Computed properties of Mg5ZnSe2Te4 (P3m1)

Mg5ZnSe2Te4 was derived from Cd5ZnSe2Te4 (P3m1; itself made from CdTe by substitution) by replacing Cd by Mg.

Method
Our DFT code relaxed the cell in r2SCAN, with our DFT code's soft PAW datasets, plane waves to 500 eV, Gaussian smearing of 0.02 eV. A copy was also relaxed with the hybrid HSE06 (our DFT code).

Computing times, on virtual CPUs of a shared AMD EPYC server
Method | k-points | One run
r2SCAN (our DFT code) | 8×8×2 | 1.7 min on 1 CPU
r2SCAN+SOC (our DFT code) | 8×8×2 | 1.9 min on 4 CPUs
SCAN+rVV10 (VASP) | 8×8×2 | not given
HSE06 (our DFT code) | 4×4×1 | 70 s on 2 CPUs
r2SCAN0 (VASP) | 4×4×1 | not given
HSE06 (VASP) | 4×4×1 | not given
One run is the wall time to compute the 12-atom cell from scratch, at fixed geometry with those k-points, plus any analysis of its bands, orbitals and charges, which differs between methods. Semilocal runs correct the energies, forces and stresses of HSE06 (our DFT code), r2SCAN0 (VASP) and HSE06 (VASP) for a coarse k-mesh, and a single run's time leaves them out.

Spin-orbit coupling is left out of the properties listed below, though the crystal holds Te. The HSE06 k-mesh is coarse, which can put its gap about 0.1 eV off.

Properties
Property | Method and value
Band gap (eV) | r2SCAN gives 2.07, HSE06 gives 2.38
Formation energy (eV/atom) | r2SCAN gives −1.087, HSE06 gives −1.072
Volume per atom (Å³) | r2SCAN gives 30.30, HSE06 gives 30.39

In r2SCAN the gap is direct; the valence edge is mainly Te p. r2SCAN0 typically makes a semiconductor's gap 0.7 eV too wide. The hybrid r2SCAN0 in the program VASP disagrees on the band gap, giving 3.41 eV. PBEsol in our DFT code disagrees on the band gap, giving 1.44 eV.

Stability
At 0 K, r2SCAN finds no imaginary vibration at the zone centre, though PBEsol in our DFT code finds a vibration that is very soft or unstable.

Structure
data_Mg5ZnSe2Te4
_symmetry_space_group_name_H-M 'P3m1'
_symmetry_Int_Tables_number 156
_cell_length_a 4.403
_cell_length_b 4.403
_cell_length_c 21.656
_cell_angle_alpha 90
_cell_angle_beta 90
_cell_angle_gamma 120
loop_
_atom_site_label
_atom_site_fract_x
_atom_site_fract_y
_atom_site_fract_z
Zn1 0.6667 0.3333 0.3328
Se1 0 0 0.1302
Se2 0 0 0.6222
Mg1 0 0 0.0112
Mg2 0.3333 0.6667 0.164
Mg3 0 0 0.5032
Mg4 0.3333 0.6667 0.6562
Mg5 0.6667 0.3333 0.8336
Te1 0.3333 0.6667 0.2935
Te2 0.6667 0.3333 0.4552
Te3 0.3333 0.6667 0.7853
Te4 0.6667 0.3333 0.9626